Relaxed structures: SnSi3CGe3

In SnSi3CGe3, every Sn atom was replaced by Zr, Nb or Pb. Each began in the structure of SnSi3CGe3, and the atoms and the lattice relaxed within its symmetry.

SnSi3CGe3 (Amm2), relaxed in mBEEF (VASP):
{"group": "Amm2", "cell": {"a": 3.665, "b": 8.125, "c": 9.922}, "sites": [["C", "2b", 0.5, 0, 0.0992], ["Ge", "2b", 0.5, 0, 0.7216], ["Ge", "4d", 0, 0.2387, 0.3618], ["Si", "2a", 0, 0, 0.9899], ["Si", "4e", 0.5, 0.1886, 0.217], ["Sn", "2a", 0, 0, 0.5316]]}

SnSi3CGe3 (Amm2), relaxed in HSE06 (our DFT code):
{"group": "Amm2", "cell": {"a": 3.682, "b": 8.174, "c": 9.954}, "sites": [["C", "2b", 0.5, 0, 0.1], ["Ge", "2b", 0.5, 0, 0.7195], ["Ge", "4d", 0, 0.2414, 0.363], ["Si", "2a", 0, 0, 0.9925], ["Si", "4e", 0.5, 0.1894, 0.2164], ["Sn", "2a", 0, 0, 0.5291]]}

SnSi3CGe3 (Amm2), relaxed in LDA (CP2K):
{"group": "Amm2", "cell": {"a": 3.633, "b": 8.112, "c": 9.762}, "sites": [["C", "2b", 0.5, 0, 0.0973], ["Ge", "2b", 0.5, 0, 0.723], ["Ge", "4d", 0, 0.2383, 0.3638], ["Si", "2a", 0, 0, 0.9895], ["Si", "4e", 0.5, 0.1884, 0.2152], ["Sn", "2a", 0, 0, 0.5321]]}

ZrSi3CGe3 (Amm2), unstable to distortion according to a learned potential, relaxed in HSE06 (our DFT code):
{"group": "Amm2", "cell": {"a": 2.964, "b": 7.902, "c": 11.172}, "sites": [["C", "2b", 0.5, 0, 0.0863], ["Ge", "2b", 0.5, 0, 0.7964], ["Ge", "4d", 0, 0.1866, 0.3647], ["Si", "2a", 0, 0, 0.9844], ["Si", "4e", 0.5, 0.2111, 0.1624], ["Zr", "2a", 0, 0, 0.5787]]}

NbSi3CGe3 (Amm2), unstable to distortion according to a learned potential, relaxed in mBEEF (VASP):
{"group": "Amm2", "cell": {"a": 2.914, "b": 7.667, "c": 10.935}, "sites": [["C", "2b", 0.5, 0, 0.0848], ["Ge", "2b", 0.5, 0, 0.791], ["Ge", "4d", 0, 0.1821, 0.3699], ["Nb", "2a", 0, 0, 0.5803], ["Si", "2a", 0, 0, 0.9806], ["Si", "4e", 0.5, 0.2177, 0.1617]]}

NbSi3CGe3 (Amm2), unstable to distortion according to a learned potential, relaxed in HSE06 (our DFT code):
{"group": "Amm2", "cell": {"a": 2.951, "b": 7.698, "c": 10.932}, "sites": [["C", "2b", 0.5, 0, 0.084], ["Ge", "2b", 0.5, 0, 0.7886], ["Ge", "4d", 0, 0.1878, 0.3732], ["Nb", "2a", 0, 0, 0.5787], ["Si", "2a", 0, 0, 0.9792], ["Si", "4e", 0.5, 0.2168, 0.1616]]}

PbSi3CGe3 (Amm2), relaxed in r2SCAN (GPAW):
{"group": "Amm2", "cell": {"a": 3.687, "b": 8.298, "c": 10.092}, "sites": [["C", "2b", 0.5, 0, 0.1044], ["Ge", "2b", 0.5, 0, 0.7241], ["Ge", "4d", 0, 0.2491, 0.8596], ["Pb", "2a", 0, 0, 0.5241], ["Si", "2a", 0, 0, 0.9974], ["Si", "4e", 0.5, 0.1926, 0.2154]]}

PbSi3CGe3 (Amm2), relaxed in HSE06 (our DFT code):
{"group": "Amm2", "cell": {"a": 3.658, "b": 8.304, "c": 10.028}, "sites": [["C", "2b", 0.5, 0, 0.1032], ["Ge", "2b", 0.5, 0, 0.7312], ["Ge", "4d", 0, 0.2494, 0.8594], ["Pb", "2a", 0, 0, 0.5257], ["Si", "2a", 0, 0, 0.9965], ["Si", "4e", 0.5, 0.1928, 0.2123]]}

PbSi3CGe3 (Amm2), relaxed in HISS (our DFT code):
{"group": "Amm2", "cell": {"a": 3.645, "b": 8.238, "c": 10.024}, "sites": [["C", "2b", 0.5, 0, 0.1057], ["Ge", "2b", 0.5, 0, 0.7227], ["Ge", "4d", 0, 0.2484, 0.8604], ["Pb", "2a", 0, 0, 0.5214], ["Si", "2a", 0, 0, 0.9979], ["Si", "4e", 0.5, 0.1936, 0.2157]]}

PbSi3CGe3 (Amm2), relaxed in LDA (CP2K):
{"group": "Amm2", "cell": {"a": 3.626, "b": 8.208, "c": 9.799}, "sites": [["C", "2b", 0.5, 0, 0.0986], ["Ge", "2b", 0.5, 0, 0.7337], ["Ge", "4d", 0, 0.244, 0.3606], ["Pb", "2a", 0, 0, 0.5315], ["Si", "2a", 0, 0, 0.9916], ["Si", "4e", 0.5, 0.1901, 0.2118]]}

PbSi3CGe3 (Amm2), held on the lattice of SnSi3CGe3, relaxed in PBEsol (our DFT code):
{"group": "Amm2", "cell": {"a": 3.653, "b": 8.22, "c": 9.802}, "sites": [["C", "2b", 0.5, 0, 0.0946], ["Ge", "2b", 0.5, 0, 0.7485], ["Ge", "4d", 0, 0.2444, 0.3578], ["Pb", "2a", 0, 0, 0.5385], ["Si", "2a", 0, 0, 0.9915], ["Si", "4e", 0.5, 0.1915, 0.2056]]}

PbSi3CGe3 (Amm2), held on the lattice of SnSi3CGe3, relaxed in HSE06 (our DFT code):
{"group": "Amm2", "cell": {"a": 3.682, "b": 8.174, "c": 9.951}, "sites": [["C", "2b", 0.5, 0, 0.0978], ["Ge", "2b", 0.5, 0, 0.736], ["Ge", "4d", 0, 0.2449, 0.3586], ["Pb", "2a", 0, 0, 0.5331], ["Si", "2a", 0, 0, 0.9919], ["Si", "4e", 0.5, 0.1896, 0.212]]}
